Relaxed structures: FeSeO

Hydrostatic pressure was applied to FeSeO. The atoms and the lattice relaxed at each pressure.

FeSeO (P21/c), relaxed in HSE06 (VASP):
{"group": "P2_1/c", "cell": {"a": 5.334, "b": 5.237, "c": 5.351, "beta": 103.55}, "sites": [["Fe", "4e", 0.224, 0.0165, 0.2338], ["O", "4e", 0.1497, 0.1017, 0.8408], ["Se", "4e", 0.3277, 0.6035, 0.1613]]}

FeSeO (P21/c), relaxed in r2SCAN (VASP):
{"group": "P2_1/c", "cell": {"a": 5.311, "b": 5.208, "c": 5.343, "beta": 104.35}, "sites": [["Fe", "4e", 0.2256, 0.014, 0.2356], ["O", "4e", 0.1453, 0.1071, 0.8436], ["Se", "4e", 0.3328, 0.6098, 0.1559]]}

FeSeO (P21/c), relaxed in SOGGA (VASP):
{"group": "P2_1/c", "cell": {"a": 5.269, "b": 5.134, "c": 5.279, "beta": 104.93}, "sites": [["Fe", "4e", 0.223, 0.0179, 0.2339], ["O", "4e", 0.1401, 0.1129, 0.8469], ["Se", "4e", 0.3395, 0.6163, 0.1516]]}

FeSeO (P21/c), at 5 GPa, relaxed in HSE06 (VASP):
{"group": "P2_1/c", "cell": {"a": 5.281, "b": 5.181, "c": 5.296, "beta": 103.74}, "sites": [["Fe", "4e", 0.2239, 0.0176, 0.2338], ["O", "4e", 0.1498, 0.1031, 0.841], ["Se", "4e", 0.3284, 0.6048, 0.1609]]}

FeSeO (P21/c), at 5 GPa, relaxed in PBEsol (VASP):
{"group": "P2_1/c", "cell": {"a": 5.241, "b": 5.113, "c": 5.255, "beta": 104.88}, "sites": [["Fe", "4e", 0.223, 0.0181, 0.234], ["O", "4e", 0.1409, 0.1135, 0.8468], ["Se", "4e", 0.3385, 0.6159, 0.1519]]}

FeSeO (P21/c), at 5 GPa, relaxed in r2SCAN (VASP):
{"group": "P2_1/c", "cell": {"a": 5.267, "b": 5.161, "c": 5.294, "beta": 104.44}, "sites": [["Fe", "4e", 0.2256, 0.0153, 0.2353], ["O", "4e", 0.1458, 0.1084, 0.8437], ["Se", "4e", 0.3333, 0.6105, 0.1557]]}

FeSeO (P21/c), at 5 GPa, relaxed in SOGGA (VASP):
{"group": "P2_1/c", "cell": {"a": 5.227, "b": 5.092, "c": 5.235, "beta": 104.89}, "sites": [["Fe", "4e", 0.223, 0.0188, 0.2339], ["O", "4e", 0.1408, 0.1134, 0.8465], ["Se", "4e", 0.3392, 0.6163, 0.1519]]}

FeSeO (P21/c), at 10 GPa, relaxed in HSE06 (VASP):
{"group": "P2_1/c", "cell": {"a": 5.236, "b": 5.132, "c": 5.251, "beta": 103.85}, "sites": [["Fe", "4e", 0.224, 0.0186, 0.2338], ["O", "4e", 0.15, 0.1042, 0.8415], ["Se", "4e", 0.3288, 0.6056, 0.1604]]}

FeSeO (P21/c), at 10 GPa, relaxed in PBEsol (VASP):
{"group": "P2_1/c", "cell": {"a": 5.205, "b": 5.073, "c": 5.216, "beta": 104.93}, "sites": [["Fe", "4e", 0.2233, 0.0187, 0.2339], ["O", "4e", 0.1416, 0.1138, 0.8463], ["Se", "4e", 0.3387, 0.6159, 0.1523]]}

FeSeO (P21/c), at 10 GPa, relaxed in r2SCAN (VASP):
{"group": "P2_1/c", "cell": {"a": 5.228, "b": 5.118, "c": 5.253, "beta": 104.52}, "sites": [["Fe", "4e", 0.2254, 0.0163, 0.2354], ["O", "4e", 0.146, 0.1091, 0.844], ["Se", "4e", 0.3335, 0.6111, 0.1556]]}

FeSeO (P21/c), at 10 GPa, relaxed in SOGGA (VASP):
{"group": "P2_1/c", "cell": {"a": 5.189, "b": 5.057, "c": 5.195, "beta": 104.9}, "sites": [["Fe", "4e", 0.223, 0.0194, 0.2337], ["O", "4e", 0.1415, 0.1139, 0.8461], ["Se", "4e", 0.3391, 0.6164, 0.1521]]}

FeSeO (P21/c), at 15 GPa, relaxed in HSE06 (VASP):
{"group": "P2_1/c", "cell": {"a": 5.196, "b": 5.092, "c": 5.21, "beta": 104.03}, "sites": [["Fe", "4e", 0.2239, 0.019, 0.2337], ["O", "4e", 0.15, 0.1051, 0.8414], ["Se", "4e", 0.3294, 0.6065, 0.16]]}

FeSeO (P21/c), at 15 GPa, relaxed in PBEsol (VASP):
{"group": "P2_1/c", "cell": {"a": 5.171, "b": 5.039, "c": 5.179, "beta": 104.94}, "sites": [["Fe", "4e", 0.2231, 0.0195, 0.234], ["O", "4e", 0.1421, 0.1141, 0.8462], ["Se", "4e", 0.3386, 0.6164, 0.1527]]}

FeSeO (P21/c), at 15 GPa, relaxed in r2SCAN (VASP):
{"group": "P2_1/c", "cell": {"a": 5.193, "b": 5.081, "c": 5.217, "beta": 104.61}, "sites": [["Fe", "4e", 0.2253, 0.0168, 0.2353], ["O", "4e", 0.1461, 0.1099, 0.8439], ["Se", "4e", 0.334, 0.6114, 0.1558]]}

FeSeO (P21/c), at 15 GPa, relaxed in SOGGA (VASP):
{"group": "P2_1/c", "cell": {"a": 5.155, "b": 5.025, "c": 5.159, "beta": 104.85}, "sites": [["Fe", "4e", 0.2231, 0.0201, 0.2337], ["O", "4e", 0.142, 0.1141, 0.846], ["Se", "4e", 0.3389, 0.6165, 0.1525]]}

FeSeO (P21/c), at 20 GPa, relaxed in HSE06 (VASP):
{"group": "P2_1/c", "cell": {"a": 5.159, "b": 5.057, "c": 5.174, "beta": 104.13}, "sites": [["Fe", "4e", 0.2238, 0.0196, 0.2337], ["O", "4e", 0.1503, 0.1057, 0.8418], ["Se", "4e", 0.3295, 0.6071, 0.1595]]}

FeSeO (P21/c), at 20 GPa, relaxed in PBEsol (VASP):
{"group": "P2_1/c", "cell": {"a": 5.138, "b": 5.011, "c": 5.145, "beta": 104.93}, "sites": [["Fe", "4e", 0.223, 0.0201, 0.2338], ["O", "4e", 0.1426, 0.1144, 0.8459], ["Se", "4e", 0.3384, 0.6165, 0.1527]]}

FeSeO (P21/c), at 20 GPa, relaxed in r2SCAN (VASP):
{"group": "P2_1/c", "cell": {"a": 5.159, "b": 5.05, "c": 5.181, "beta": 104.68}, "sites": [["Fe", "4e", 0.2251, 0.0175, 0.2349], ["O", "4e", 0.1464, 0.1105, 0.8437], ["Se", "4e", 0.3341, 0.6119, 0.1555]]}

FeSeO (P21/c), at 20 GPa, relaxed in SOGGA (VASP):
{"group": "P2_1/c", "cell": {"a": 5.123, "b": 4.996, "c": 5.126, "beta": 104.84}, "sites": [["Fe", "4e", 0.2231, 0.0206, 0.2336], ["O", "4e", 0.1425, 0.1144, 0.8457], ["Se", "4e", 0.3387, 0.6166, 0.1527]]}
